Relaxed structures: GdZnPO

Films of GdZnPO with (11-20) faces were cut to different thicknesses. Each has the bulk's composition, and bare surfaces. The in-plane lattice was held at the bulk's, and all atoms relaxed.

GdZnPO (R-3m), spin-polarized, relaxed in PBEsol:
{"group": "R-3m", "cell": {"a": 3.879, "c": 30.165}, "sites": [["Gd", "6c", 0, 0, 0.1194], ["O", "6c", 0, 0, 0.1948], ["P", "6c", 0, 0, 0.3875], ["Zn", "6c", 0, 0, 0.304]]}

GdZnPO (R-3m), spin-polarized, relaxed in r2SCAN:
{"group": "R-3m", "cell": {"a": 3.91, "c": 30.517}, "sites": [["Gd", "6c", 0, 0, 0.1196], ["O", "6c", 0, 0, 0.1946], ["P", "6c", 0, 0, 0.387], ["Zn", "6c", 0, 0, 0.3037]]}

The (11-20) surface of GdZnPO (R-3m), 3.9 Å film, spin-polarized, relaxed in PBEsol:
16
Lattice="10.3014 0 0 -1.4603 6.5573 0 0 0 14.9393" pbc="T T F"
P 8.468 0.81 6.323
P 0.373 5.747 6.323
O 3.881 2.066 6.58
O 4.96 4.492 6.58
Zn 0.599 1.118 6.799
Gd 6.041 2.561 6.759
Gd 2.8 3.996 6.759
Zn 8.242 5.439 6.799
Zn 8.972 2.161 8.14
Zn -0.131 4.397 8.14
Gd 3.53 0.718 8.18
Gd 5.311 5.839 8.18
O 5.69 1.213 8.359
O 3.151 5.344 8.359
P 1.103 2.468 8.617
P 7.738 4.089 8.617

The (11-20) surface of GdZnPO (R-3m), 3.9 Å film, spin-polarized, relaxed in r2SCAN:
16
Lattice="10.4196 0.008 0 -1.472 6.6096 0 0 0 14.9393" pbc="T T F"
P 8.579 0.824 6.331
P 0.369 5.794 6.331
O 3.93 2.089 6.581
O 5.018 4.529 6.581
Zn 0.601 1.118 6.801
Gd 6.107 2.587 6.756
Gd 2.841 4.03 6.756
Zn 8.346 5.499 6.801
Zn 9.082 2.194 8.138
Zn -0.135 4.423 8.138
Gd 3.577 0.726 8.183
Gd 5.371 5.892 8.183
O 5.754 1.224 8.359
O 3.194 5.394 8.359
P 1.105 2.489 8.608
P 7.843 4.129 8.608

The (11-20) surface of GdZnPO (R-3m), 5.8 Å film, spin-polarized, relaxed in PBEsol:
24
Lattice="10.3014 0 0 -1.4603 6.5573 0 0 0 16.8786" pbc="T T F"
P 8.524 0.819 6.304
P 0.317 5.738 6.304
O 3.852 2.075 6.643
Gd 5.97 2.52 6.648
Gd 2.871 4.038 6.648
O 4.99 4.482 6.643
Zn 0.549 1.15 6.69
Zn 8.292 5.408 6.69
Gd 3.429 0.788 8.439
O 5.752 1.264 8.439
Zn 8.823 1.825 8.439
P 1.112 2.633 8.439
P 7.729 3.924 8.439
Zn 0.018 4.732 8.439
O 3.09 5.293 8.439
Gd 5.412 5.769 8.439
Zn 0.549 1.15 10.189
O 3.852 2.075 10.235
Gd 5.97 2.52 10.23
Gd 2.871 4.038 10.23
O 4.99 4.482 10.235
Zn 8.292 5.408 10.189
P 8.524 0.819 10.575
P 0.317 5.738 10.575

The (11-20) surface of GdZnPO (R-3m), 5.8 Å film, spin-polarized, relaxed in r2SCAN:
24
Lattice="10.4196 0.008 0 -1.472 6.6096 0 0 0 16.8786" pbc="T T F"
P 8.636 0.832 6.302
P 0.312 5.785 6.302
O 3.906 2.098 6.636
Gd 6.035 2.547 6.635
Gd 2.912 4.07 6.635
O 5.041 4.52 6.636
Zn 0.547 1.153 6.683
Zn 8.4 5.465 6.683
Gd 3.477 0.794 8.439
O 5.818 1.28 8.439
Zn 8.913 1.862 8.439
P 1.126 2.643 8.439
P 7.822 3.975 8.439
Zn 0.034 4.755 8.439
O 3.13 5.338 8.439
Gd 5.471 5.823 8.439
Zn 0.547 1.153 10.195
O 3.906 2.098 10.243
Gd 6.035 2.547 10.243
Gd 2.912 4.07 10.243
O 5.041 4.52 10.243
Zn 8.4 5.465 10.195
P 8.636 0.832 10.576
P 0.312 5.785 10.576

The (11-20) surface of GdZnPO (R-3m), 7.8 Å film, spin-polarized, relaxed in PBEsol:
32
Lattice="10.3014 0 0 -1.4603 6.5573 0 0 0 18.8179" pbc="T T F"
P 8.502 0.823 6.301
P 0.339 5.735 6.301
O 3.871 2.075 6.649
O 4.97 4.483 6.649
Zn 0.555 1.133 6.667
Gd 5.998 2.531 6.706
Gd 2.843 4.026 6.706
Zn 8.287 5.424 6.667
Gd 3.48 0.773 8.379
Zn 8.903 1.926 8.368
P 1.088 2.564 8.43
P 7.753 3.993 8.43
Zn -0.062 4.631 8.368
Gd 5.361 5.785 8.379
O 5.752 1.277 8.48
O 3.09 5.281 8.48
O 3.82 2.002 10.338
O 5.021 4.555 10.338
P 8.483 0.714 10.388
Zn 0.668 1.353 10.45
Gd 6.091 2.506 10.438
Gd 2.75 4.051 10.438
Zn 8.173 5.205 10.45
P 0.358 5.843 10.388
Gd 3.574 0.748 12.112
Gd 5.268 5.81 12.112
O 5.7 1.204 12.169
Zn 9.017 2.145 12.151
Zn -0.176 4.412 12.151
O 3.141 5.353 12.169
P 1.069 2.456 12.517
P 7.772 4.101 12.517

The (11-20) surface of GdZnPO (R-3m), 7.8 Å film, spin-polarized, relaxed in r2SCAN:
32
Lattice="10.4196 0.008 0 -1.472 6.6096 0 0 0 18.8179" pbc="T T F"
P 8.611 0.832 6.292
P 0.336 5.786 6.292
O 3.924 2.098 6.636
O 5.024 4.519 6.636
Zn 0.551 1.137 6.656
Gd 6.064 2.558 6.687
Gd 2.884 4.06 6.687
Zn 8.396 5.481 6.656
Gd 3.526 0.781 8.368
Zn 8.999 1.954 8.36
P 1.092 2.58 8.418
P 7.855 4.038 8.418
Zn -0.051 4.664 8.36
Gd 5.421 5.836 8.368
O 5.816 1.29 8.472
O 3.132 5.327 8.472
O 3.868 2.022 10.346
O 5.08 4.595 10.346
P 8.591 0.733 10.4
Gd 6.157 2.531 10.45
Gd 2.79 4.086 10.45
P 0.356 5.884 10.4
Zn 0.685 1.359 10.458
Zn 8.263 5.259 10.458
Gd 3.62 0.755 12.131
Gd 5.328 5.862 12.131
O 5.76 1.214 12.182
Zn 9.132 2.176 12.162
Zn -0.185 4.442 12.162
O 3.188 5.403 12.182
P 1.072 2.481 12.526
P 7.875 4.136 12.526

The (11-20) surface of GdZnPO (R-3m), 9.7 Å film, spin-polarized, relaxed in PBEsol:
40
Lattice="10.3014 0 0 -1.4603 6.5573 0 0 0 20.7572" pbc="T T F"
P 8.508 0.824 6.286
P 0.333 5.734 6.286
Zn 0.558 1.134 6.664
O 3.86 2.076 6.663
Gd 5.985 2.52 6.692
Gd 2.856 4.037 6.692
O 4.981 4.481 6.663
Zn 8.283 5.423 6.664
Gd 3.46 0.778 8.416
Zn 8.894 1.92 8.353
P 1.106 2.582 8.419
P 7.735 3.975 8.419
Zn -0.053 4.637 8.353
Gd 5.381 5.78 8.416
O 5.74 1.266 8.475
O 3.101 5.291 8.475
P 8.508 0.752 10.379
Zn 0.612 1.306 10.379
O 3.814 1.997 10.379
Gd 6.029 2.496 10.379
Gd 2.812 4.061 10.379
O 5.027 4.56 10.379
Zn 8.229 5.251 10.379
P 0.333 5.805 10.379
Gd 3.46 0.778 12.341
O 5.74 1.266 12.282
P 1.106 2.582 12.338
P 7.735 3.975 12.338
O 3.101 5.291 12.282
Gd 5.381 5.78 12.341
Zn 8.894 1.92 12.404
Zn -0.053 4.637 12.404
Zn 0.558 1.134 14.094
O 3.86 2.076 14.095
Gd 5.985 2.52 14.065
Gd 2.856 4.037 14.065
O 4.981 4.481 14.095
Zn 8.283 5.423 14.094
P 8.508 0.824 14.472
P 0.333 5.734 14.472

The (11-20) surface of GdZnPO (R-3m), 9.7 Å film, spin-polarized, relaxed in r2SCAN:
40
Lattice="10.4196 0.008 0 -1.472 6.6096 0 0 0 20.7572" pbc="T T F"
P 8.617 0.833 6.269
P 0.331 5.785 6.269
Zn 0.554 1.138 6.645
O 3.914 2.1 6.643
O 5.034 4.518 6.643
Zn 8.393 5.48 6.645
Gd 6.052 2.548 6.666
Gd 2.896 4.07 6.666
Zn 8.987 1.949 8.339
Zn -0.04 4.669 8.339
Gd 3.507 0.786 8.398
P 1.113 2.597 8.4
P 7.835 4.021 8.4
Gd 5.441 5.832 8.398
O 5.805 1.28 8.461
O 3.143 5.337 8.461
P 8.622 0.77 10.379
Zn 0.623 1.317 10.379
O 3.866 2.018 10.379
Gd 6.095 2.52 10.379
Gd 2.852 4.098 10.379
O 5.082 4.599 10.379
Zn 8.324 5.3 10.379
P 0.326 5.848 10.379
O 5.805 1.28 12.296
O 3.143 5.337 12.296
Gd 3.507 0.786 12.359
Zn 8.987 1.949 12.418
P 1.113 2.597 12.357
P 7.835 4.021 12.357
Zn -0.04 4.669 12.418
Gd 5.441 5.832 12.359
Zn 0.554 1.138 14.112
O 3.914 2.1 14.115
Gd 6.052 2.548 14.091
Gd 2.896 4.07 14.091
O 5.034 4.518 14.115
Zn 8.393 5.48 14.112
P 8.617 0.833 14.488
P 0.331 5.785 14.488
